SrCoSi (P4/nmm)

This crystal was built from SrIrSi (P4/nmm) by replacing Ir by Co.

Method
The geometry is from r2SCAN (our DFT code, 500 eV cutoff) under symmetry constraints. Values from the hybrid HSE06 (our DFT code) follow a separate relaxation.

Computing times, on virtual CPUs of a shared AMD EPYC server
Method | k-points | One run
r2SCAN (our DFT code) | 10×10×5 | 44 s on 1 CPU
TPSS (VASP) | 10×10×5 | not given
MS-B86bl (VASP) | 10×10×5 | not given
HSE06 (our DFT code) | 8×8×4 | 62 s on 4 CPUs
HSE12s (our DFT code) | 8×8×4 | 57 s on 4 CPUs
PBEsol+DMFT (w2dynamics) | 10×10×4 | not given
One run is the wall time to compute the 6-atom cell from scratch, at fixed geometry with those k-points, plus any analysis of its bands, orbitals and charges, which differs between methods. DMFT's k-points and times are for primitive cells, which can have fewer atoms, and one run covers its bands and all the iterations of its loop.

The properties listed below are for a state with no moment on Co. The plasma energy is the unscreened one, from the bands' slopes on the Fermi surface, which was sampled on a fine grid of its own, and not on the k-mesh. It is not the plasmon's energy, which is shifted by transitions between bands. Among metals that have been measured, Drude fits to optical data mostly come within 10% of such values for simple and noble metals. They are up to about 40% lower for transition metals and their compounds, and lower still for strongly correlated ones. The mean over directions is a root mean square. The resistivity is only the part that phonons cause in a perfect, ordered crystal, by the Boltzmann equation with harmonic phonons and no thermal expansion. In tests, half of 74 compounds measured 1.1 to 2 times r2SCAN's value, or 1.2 to 2.1 times PBEsol's, in part from their defects. A quarter measured more, carbides often several times as much, and a few about a third less than was computed. The mean over directions is the inverse of the mean conductivity, and is near a polycrystal's value. HSE06 tends to make a metal's bands too wide and its moments too large, so a GGA is often nearer to measurement.

Structure
The crystal is tetragonal (P4/nmm). Its primitive cell in extended XYZ format, in Å:
6
Lattice="3.8923 0 0 0 3.8923 0 0 0 9.062" pbc="T T T"
Si 1.946 0 7.944
Si 0 1.946 1.118
Sr 1.946 0 2.709
Sr 0 1.946 6.353
Co 0 0 0
Co 1.946 1.946 0

Stability
At 0 K, r2SCAN finds no imaginary vibration in a supercell of 108 atoms.

Properties
Property | r2SCAN | HSE06
Formation energy (eV/atom) | −0.434 | −0.304
Volume per atom (Å³) | 22.88 | 22.73
Resistivity from phonons at 300 K (mean over directions), in μΩ cm | 17.7 | n/a
Drude plasma energy (mean over directions), in eV | 3.29 | n/a

It has no band gap in r2SCAN. It has none in HSE06 or HSE12s either. LDA in the program VASP disagrees on the formation energy, giving −0.561 eV/atom. Dynamical mean-field theory (PBEsol+DMFT in w2dynamics; U = 7.3 eV and J = 0.88 eV on Co d) describes the paramagnet at 600 K. Such results depend on U and J. The paramagnet is a Fermi liquid. It has a mass enhancement of 1.1 and no large unscreened d moment.